Tetragonal La2Ag3Al4Ge from first principles

This crystal was modelled from La2Au3Al4Ge (P-4m2) by replacing Au by Ag.

How was it computed?
Our DFT code relaxed the cell in r2SCAN, with our DFT code's soft PAW datasets, plane waves to 500 eV, Gaussian smearing of 0.1 eV. A copy was also relaxed with PBEsol (our DFT code) and the machine-learned potential PET-OMat-S.

Computing times, on virtual CPUs of a shared AMD EPYC server
Method | k-points | One run
r2SCAN (our DFT code) | 7×7×3 | 52 s on 1 CPU
r2SCAN (GPAW) | 7×7×3 | not given
PBEsol (our DFT code) | 7×7×3 | 24 s on 1 CPU
mBEEF (VASP) | 7×7×3 | not given
LAK (VASP) | 7×7×3 | not given
HSE06 (our DFT code) | 7×7×3 | 81 s on 4 CPUs
HSEsol+SOC (our DFT code) | 7×7×3 | 2.9 min on 16 CPUs
PET-OMat-S | n/a | under 1 s on 1 CPU
One run is the wall time to compute the 10-atom cell from scratch, at fixed geometry with those k-points, plus any analysis of its bands, orbitals and charges, which differs between methods.

The density of states is a broadened average over interpolated bands, and can be 20% or more from the value at the Fermi level itself.

What does the calculation predict?
Property | Method and value
Formation energy (eV/atom) | r2SCAN gives −0.436, PBEsol gives −0.437, PET-OMat-S gives −0.424
Volume per atom (Å³) | r2SCAN gives 21.10, PBEsol gives 20.54, PET-OMat-S gives 21.39
Bulk modulus (GPa) | PET-OMat-S gives 75
Density of states at E_F (states/eV per atom) | r2SCAN gives 0.38, PBEsol gives 0.41

It has no band gap in r2SCAN. It has none in HSE06 or HSEsol+SOC either.

What is known of its stability?
At 0 K, PBEsol finds a vibration that is very soft or unstable.

Where are the atoms?
The crystal is tetragonal (P-4m2). Its primitive cell in JSON:
{"lattice_angstrom": [[4.4564, 0.0, 0.0], [0.0, 0.0, -4.4564], [0.0, 10.6231, 0.0]], "species": ["Al", "Al", "Al", "Al", "Ge", "La", "La", "Ag", "Ag", "Ag"], "fractional": [[0.5, 0.5, 0.5], [0.0, 0.0, 0.5], [0.0, 0.5, 0.8681], [0.5, 0.0, 0.1319], [0.5, 0.5, 0.0], [0.0, 0.5, 0.2468], [0.5, 0.0, 0.7532], [0.0, 0.0, 0.0], [0.0, 0.5, 0.6302], [0.5, 0.0, 0.3698]]}